Relaxed structures: Al2PSb

In Al2PSb, one P atom in 8 (site 2 of 2) was replaced by Si, Ge or As. All runs used one cell of 32 atoms, in which the atoms and the lattice relaxed.

Si substituting for P (site 2 of 2) in Al2PSb (Ima2), 1 in 8, relaxed in PBE (VASP):
32
Lattice="4.1202 4.1202 -5.8268 -4.1686 -4.181 -5.904 -8.3377 8.35 0.0087" pbc="T T T"
Al -8.384 6.272 -10.06
P -4.186 -0.016 -8.798
P -0.031 -0.009 -8.789
Sb -4.176 4.109 -8.793
Al -6.298 8.285 -7.484
Al -2.089 -0.133 -7.398
Al -6.435 4.147 -7.445
Al -10.321 4.335 -7.32
Al -1.979 4.256 -7.316
Sb -6.239 -2.104 -5.899
P -2.105 -2.083 -5.856
Sb -6.239 2.045 -5.874
Sb -2.107 2.056 -5.863
Sb -6.251 6.21 -5.855
P -2.108 6.194 -5.867
Sb -6.26 10.391 -5.849
Al -8.463 6.12 -4.421
Al -0.168 6.094 -4.393
Al -4.057 -2.091 -4.348
Al -8.36 2.246 -4.323
Al -0.025 2.213 -4.28
Al -4.061 6.186 -4.324
Al -4.171 2.065 -4.216
P -4.194 -0.016 -2.977
Si -4.219 8.283 -2.953
P -4.179 4.123 -2.937
P -8.332 4.188 -2.93
Sb -8.341 8.31 -2.906
Al -2.268 0.013 -1.594
Al -2.117 4.145 -1.636
Al -6.232 4.053 -1.541
Sb -6.265 6.26 -0.004

Ge substituting for P (site 2 of 2) in Al2PSb (Ima2), 1 in 8, relaxed in PBE (VASP):
32
Lattice="4.1229 4.1229 -5.8307 -4.1592 -4.1856 -5.9007 -8.3531 8.3793 0.0186" pbc="T T T"
Al -8.391 6.324 -10.062
P -4.182 -0.012 -8.796
P -0.023 0 -8.787
Sb -4.168 4.121 -8.798
Al -6.301 8.316 -7.474
Al -2.084 -0.128 -7.395
Al -6.398 4.153 -7.418
Al -1.972 4.264 -7.318
Al -10.349 4.365 -7.292
Sb -6.242 2.046 -5.864
Sb -2.108 2.065 -5.861
Sb -6.265 6.234 -5.853
P -2.108 6.205 -5.871
P -2.102 -2.079 -5.847
Sb -6.279 10.424 -5.844
Al -8.47 6.147 -4.406
Al -0.168 6.107 -4.393
Al -4.056 -2.082 -4.341
Al -0.023 2.218 -4.278
Al -8.361 2.262 -4.313
Al -4.061 6.175 -4.336
Al -4.17 2.066 -4.21
P -4.19 -0.011 -2.971
Ge -4.229 8.301 -2.951
P -4.185 4.128 -2.934
P -8.34 4.208 -2.922
Sb -8.361 8.342 -2.9
Al -2.264 0.018 -1.588
Al -2.121 4.154 -1.631
Al -6.241 4.068 -1.537
Sb -2.075 2.083 0.005
Sb -6.276 6.28 0.003

As substituting for P (site 2 of 2) in Al2PSb (Ima2), 1 in 8, relaxed in PBE (VASP):
32
Lattice="4.1589 4.1589 -5.8816 -4.1662 -4.169 -5.8939 -8.2992 8.302 0.002" pbc="T T T"
Al -8.301 6.284 -10.158
P -4.157 0.004 -8.818
P -0.004 0.015 -8.827
Sb -4.127 4.131 -8.837
Al -6.23 8.291 -7.532
Al -2.068 -0.112 -7.423
Al -6.324 4.134 -7.43
Al -1.94 4.265 -7.353
Al -10.317 4.269 -7.308
P -2.093 -2.073 -5.874
Sb -6.219 2.039 -5.878
Sb -2.077 2.072 -5.885
Sb -6.229 6.224 -5.886
P -2.06 6.214 -5.898
Sb -6.22 10.378 -5.893
Al -8.428 6.094 -4.424
Al -0.114 6.104 -4.426
Al -4.033 6.151 -4.384
Al -4.058 -2.091 -4.348
Al -8.311 2.209 -4.315
Al 0.002 2.221 -4.309
Al -4.143 2.062 -4.238
P -4.177 -0.015 -2.965
As -4.168 8.298 -2.961
P -4.148 4.126 -2.945
P -8.303 4.159 -2.93
Sb -8.307 8.291 -2.942
Al -2.236 -0.002 -1.583
Al -2.08 4.138 -1.646
Al -6.213 4.034 -1.541
Sb -2.072 2.071 -0.001
Sb -6.22 6.221 0.001
